Relaxed structures: CdS

In CdS, a fraction x of the S atoms was replaced by Se. Every composition used one cell of 8 atoms with 4 of these sites, and the atoms and the lattice relaxed.

Cd4SeS3 (P-43m), relaxed in PBEsol+D3 (SIESTA):
{"group": "P-43m", "cell": {"a": 5.852}, "sites": [["Cd", "4e", 0.2437, 0.2437, 0.2437], ["S", "3d", 0, 0, 0.5], ["Se", "1b", 0.5, 0.5, 0.5]]}

Cd2SeS (P-4m2), relaxed in PBEsol+D3 (SIESTA):
{"group": "P-4m2", "cell": {"a": 4.183, "c": 5.913}, "sites": [["Cd", "2g", 0, 0.5, 0.2371], ["S", "1a", 0, 0, 0], ["Se", "1c", 0.5, 0.5, 0.5]]}

Cd4Se3S (P-43m), relaxed in PBEsol+D3 (SIESTA):
{"group": "P-43m", "cell": {"a": 5.978}, "sites": [["Cd", "4e", 0.2566, 0.2566, 0.2566], ["S", "1b", 0.5, 0.5, 0.5], ["Se", "3d", 0, 0, 0.5]]}
